Computed properties of Sc2BiSbO8 (Cmmm)

The starting structure is a calculated one from the Alexandria database (agm004902785).

Structure relaxed by r2SCAN in our DFT code. Also run on that structure: the hybrid HSE06 (our DFT code). Relaxed separately: PBEsol (our DFT code).

Computing times, on virtual CPUs of a shared AMD EPYC server
Method | k-points | One run
r2SCAN (our DFT code) | 5×5×4 | 42 s on 1 CPU
r2SCAN (VASP) | 5×5×4 | not given
PBEsol (our DFT code) | 5×5×4 | 25 s on 1 CPU
LAK (VASP) | 5×5×4 | not given
TM (VASP) | 5×5×4 | not given
HSE06 (our DFT code) | 3×3×3 | 35 s on 1 CPU
HISS (our DFT code) | 3×3×3 | 52 s on 1 CPU
HSE06 (VASP) | 3×3×3 | not given
One run is the wall time to compute the 12-atom cell from scratch, at fixed geometry with those k-points, plus any analysis of its bands, orbitals and charges, which differs between methods. Semilocal runs correct the energies, forces and stresses of HSE06 (our DFT code), HISS (our DFT code) and HSE06 (VASP) for a coarse k-mesh, and a single run's time leaves them out.

Spin-orbit coupling is left out of the properties listed below, though the crystal holds Bi and Sb. The HSE06 k-mesh is coarse, which can put its gap about 0.1 eV off.

Property | r2SCAN | HSE06 | PBEsol
Band gap (eV) | 1.10 | 2.15 | 0.55
Formation energy (eV/atom) | −2.352 | n/a | −2.206
Volume per atom (Å³) | 12.35 | n/a | 12.34
Bulk modulus (GPa) | n/a | n/a | 171
Harmonic-mean electron mass (m_e) | 0.323 | 0.331 | 0.278
Harmonic-mean hole mass (m_e) | 1.70 | 1.65 | 1.64

In r2SCAN the gap is direct; the valence edge is mainly O p. In VASP, r2SCAN gives a band gap of 1.00 eV. The hybrid HISS in our DFT code disagrees on the band gap, giving 2.97 eV.

At 0 K, PBEsol finds no imaginary vibration at the zone centre.

The crystal is orthorhombic (Cmmm). Its primitive cell in extended XYZ format, in Å:
12
Lattice="3.3305 -3.4617 0 3.3305 3.4617 0 0 0 6.4295" pbc="T T T"
O 2.042 0 0
O 4.619 0 0
O 1.963 0 3.215
O 4.698 0 3.215
O 3.331 -2.139 1.691
O 3.331 2.139 4.739
O 3.331 2.139 1.691
O 3.331 -2.139 4.739
Sc 3.331 0 1.65
Sc 3.331 0 4.78
Sb 0 0 3.215
Bi 0 0 0

Sc has 6 O at 2.08 to 2.14 Å; Bi has 6 O at 2.04 to 2.15 Å; Sb has 6 O at 1.96 to 2.02 Å.